Relaxed structures: Rb6TeSe5

Superlattices of Rb6TeSe5 and Cs6TeSe5 were built with (0001) interfaces. Each has n planes of Rb and then n of Cs, and n was varied. Each stands free: its atoms and lattice relaxed, so the two kinds of layer share one in-plane lattice. The two pure crystals are given unstrained, in the same structure.

Rb6TeSe5 (P31m), relaxed in r2SCAN (VASP):
{"group": "P31m", "cell": {"a": 9.486, "c": 6.296}, "sites": [["Rb", "3c", 0, 0.3221, 0.991], ["Rb", "3c", 0, 0.6405, 0.5046], ["Se", "1a", 0, 0, 0.7169], ["Se", "2b", "1/3", "2/3", 0.1903], ["Se", "2b", "1/3", "2/3", 0.8052], ["Te", "1a", 0, 0, 0.3049]]}

Rb6TeSe5 (P31m), relaxed in LDA (GPAW):
{"group": "P31m", "cell": {"a": 9.27, "c": 5.79}, "sites": [["Rb", "3c", 0, 0.329, 0.9895], ["Rb", "3c", 0, 0.6478, 0.5062], ["Se", "1a", 0, 0, 0.7339], ["Se", "2b", "1/3", "2/3", 0.2077], ["Se", "2b", "1/3", "2/3", 0.7899], ["Te", "1a", 0, 0, 0.284]]}

Cs3Rb3TeSe5 (P31m), 1 + 1 superlattice, relaxed in PBEsol (VASP):
{"group": "P31m", "cell": {"a": 9.78, "c": 5.947}, "sites": [["Cs", "3c", 0, 0.328, 0.9888], ["Rb", "3c", 0, 0.6484, 0.5043], ["Se", "1a", 0, 0, 0.739], ["Se", "2b", "1/3", "2/3", 0.1999], ["Se", "2b", "1/3", "2/3", 0.791], ["Te", "1a", 0, 0, 0.3002]]}

Cs3Rb3TeSe5 (P31m), 1 + 1 superlattice, relaxed in LDA (GPAW):
{"group": "P31m", "cell": {"a": 9.622, "c": 5.708}, "sites": [["Cs", "3c", 0, 0.6695, 0.0137], ["Rb", "3c", 0, 0.3499, 0.4943], ["Se", "1a", 0, 0, 0.2513], ["Se", "2b", "1/3", "2/3", 0.2168], ["Se", "2b", "1/3", "2/3", 0.7917], ["Te", "1a", 0, 0, 0.7075]]}

Cs3Rb3TeSe5 (P31m), 2 + 2 superlattice, relaxed in r2SCAN (VASP):
{"group": "P31m", "cell": {"a": 9.702, "c": 12.994}, "sites": [["Cs", "3c", 0, 0.3135, 0.4897], ["Cs", "3c", 0, 0.6327, 0.7548], ["Rb", "3c", 0, 0.3251, 0.0016], ["Rb", "3c", 0, 0.6436, 0.2496], ["Se", "1a", 0, 0, 0.3419], ["Se", "1a", 0, 0, 0.8656], ["Se", "2b", "1/3", "2/3", 0.1027], ["Se", "2b", "1/3", "2/3", 0.3962], ["Se", "2b", "1/3", "2/3", 0.5824], ["Se", "2b", "1/3", "2/3", 0.9165], ["Te", "1a", 0, 0, 0.1431], ["Te", "1a", 0, 0, 0.6666]]}

Cs3Rb3TeSe5 (P31m), 2 + 2 superlattice, relaxed in PBEsol (VASP):
{"group": "P31m", "cell": {"a": 9.618, "c": 12.5}, "sites": [["Cs", "3c", 0, 0.3186, 0.4894], ["Cs", "3c", 0, 0.6379, 0.7547], ["Rb", "3c", 0, 0.3276, 0.0018], ["Rb", "3c", 0, 0.6469, 0.2501], ["Se", "1a", 0, 0, 0.3472], ["Se", "1a", 0, 0, 0.8676], ["Se", "2b", "1/3", "2/3", 0.1067], ["Se", "2b", "1/3", "2/3", 0.3926], ["Se", "2b", "1/3", "2/3", 0.586], ["Se", "2b", "1/3", "2/3", 0.9131], ["Te", "1a", 0, 0, 0.1401], ["Te", "1a", 0, 0, 0.6606]]}

Cs6TeSe5 (P31m), relaxed in PBEsol (VASP):
{"group": "P31m", "cell": {"a": 9.918, "c": 6.112}, "sites": [["Cs", "3c", 0, 0.327, 0.9891], ["Cs", "3c", 0, 0.6466, 0.5064], ["Se", "1a", 0, 0, 0.7226], ["Se", "2b", "1/3", "2/3", 0.1962], ["Se", "2b", "1/3", "2/3", 0.8008], ["Te", "1a", 0, 0, 0.2969]]}
